La2ScAlO6 (P4/mbm)

La2ScAlO6 was built from La2ScAlO6 (I4/m; itself made from LaAlO3 by substitution) by rearranging the Al and Sc atoms into a pattern of space group P4/mbm.

How was it computed?
We optimised the atoms and lattice with plane-wave PBEsol in VASP, keeping the symmetry. For comparison we relaxed it with the machine-learned potential SevenNet-0.

Computing times, on virtual CPUs of a shared server
Method | k-points | One run
PBEsol (VASP) | 4×4×3 | 4 min on 2 CPUs
SevenNet-0 | n/a | under 1 s on 1 CPU
One run is the wall time to compute the 20-atom cell from scratch, at fixed geometry with those k-points, plus any analysis of its bands, orbitals and charges, which differs between methods.

A machine-learned potential finds that this structure, once disturbed, distorts and gains at least 11 meV per atom.

Where are the atoms?
data_La2ScAlO6
_symmetry_space_group_name_H-M 'P4/mbm'
_symmetry_Int_Tables_number 127
_cell_length_a 5.512
_cell_length_b 5.512
_cell_length_c 7.811
_cell_angle_alpha 90
_cell_angle_beta 90
_cell_angle_gamma 90
loop_
_atom_site_label
_atom_site_fract_x
_atom_site_fract_y
_atom_site_fract_z
O1 0.1733 0.3267 0.5
O2 0.2834 0.2166 0
O3 0 0 0.2367
Al1 0 0 0
Sc1 0 0 0.5
La1 0 0.5 0.2395

Sc has 6 O at 2.04 to 2.06 Å; Al has 6 O at 1.85 to 1.97 Å.

What does the calculation predict?
Property | Method and value
Band gap (eV) | PBEsol gives 3.40
Formation energy (eV/atom) | PBEsol gives −3.509, SevenNet-0 gives −3.425
Volume per atom (Å³) | PBEsol gives 11.86, SevenNet-0 gives 12.24
Harmonic-mean electron mass (m_e) | PBEsol gives 0.676

In PBEsol the gap is direct in this ordered cell; the valence edge is mainly O p; the conduction edge is mainly La d.

What is known of its stability?
At 0 K, SevenNet-0 finds it unstable, with imaginary vibration at the zone centre (down to 116i cm⁻¹). In PBEsol another ordering, of space group I4/m, lies 14 meV/atom lower.